Relaxed structures: Si7C3

One point defect at a time was put into Si7C3: C vacancy (site 3 of 3); Si vacancy (site 7 of 7). The perfect cell has 30 atoms. Its lattice was held, and the atoms relaxed.

Si7C3 (Cm), relaxed in PBE (VASP):
{"group": "Cm", "cell": {"a": 5.639, "b": 3.256, "c": 14.817, "beta": 97.29}, "sites": [["C", "2a", 0.0418, 0.5, 0.6259], ["C", "2a", 0.1521, 0, 0.4564], ["C", "2a", 0.2053, 0.5, 0.1152], ["Si", "2a", 0.1091, 0, 0.3274], ["Si", "2a", 0.2482, 0.5, 0.2445], ["Si", "2a", 0.3048, 0, 0.9149], ["Si", "2a", 0.3587, 0, 0.0752], ["Si", "2a", 0.3887, 0.5, 0.6665], ["Si", "2a", 0.4425, 0.5, 0.8277], ["Si", "2a", 0.4987, 0, 0.4965]]}

A neutral C vacancy (site 3 of 3) in Si7C3 (Cm), 30-atom cell, relaxed in PBE (VASP):
29
Lattice="-4.8837 -2.8196 0 4.8837 -2.8196 0 1.6279 0.9399 14.6968" pbc="T T T"
Si -0.152 -3.671 1.207
Si 1.628 -1.116 1.207
Si -1.475 -0.851 1.204
C 0 -1.879 1.826
C 3.256 -1.88 1.826
Si -3.255 -1.879 2.207
Si -0.005 -1.875 3.728
Si 3.258 -1.887 3.728
Si 1.621 -3.228 4.81
Si -1.985 -2.621 4.81
Si 0.365 0.211 4.811
C -1.638 -2.817 6.718
C 1.625 -2.829 6.718
C 0.012 0.007 6.717
Si -0.009 -3.754 7.305
Si 1.628 -0.951 7.305
Si -1.619 -0.935 7.291
C -0.005 -3.757 9.243
C -1.624 -0.937 9.208
C 1.627 -0.946 9.243
Si -3.246 -1.874 9.811
Si -0.011 -1.874 9.819
Si 3.255 -1.893 9.819
Si 3.256 -2.007 12.212
Si -3.143 -1.815 12.206
Si -0.111 -1.816 12.212
Si -1.629 -2.951 13.514
Si 1.514 -2.755 13.514
Si 0.118 0.068 13.512

A neutral Si vacancy (site 7 of 7) in Si7C3 (Cm), 30-atom cell, relaxed in PBE (VASP):
29
Lattice="-4.8837 -2.8196 0 4.8837 -2.8196 0 1.6279 0.9399 14.6968" pbc="T T T"
Si -1.627 -0.94 0.821
Si 0.001 -3.759 0.985
Si 1.629 -0.94 0.985
C -3.262 -1.883 1.58
C 0.007 -1.883 1.581
C 3.257 -1.872 1.581
Si -3.254 -1.878 3.478
Si -0.004 -1.876 3.478
Si 3.257 -1.885 3.478
Si -1.628 -2.826 4.725
Si 1.622 -2.817 4.725
Si 0.006 0.004 4.731
C -1.628 -2.815 6.63
C 1.631 -2.822 6.63
C -0.004 -0.003 6.639
Si 0 -3.755 7.243
Si -1.633 -0.943 7.248
Si 1.631 -0.942 7.243
C -0.001 -3.754 9.143
C -1.634 -0.943 9.148
C 1.633 -0.943 9.143
Si -3.267 -1.886 9.778
Si 0 -1.869 9.779
Si 3.265 -1.885 9.779
Si 3.61 -2.082 12.177
Si 0.002 -1.471 12.177
Si 1.272 0.734 12.178
Si -1.628 -2.818 13.269
Si 1.629 -2.82 13.269
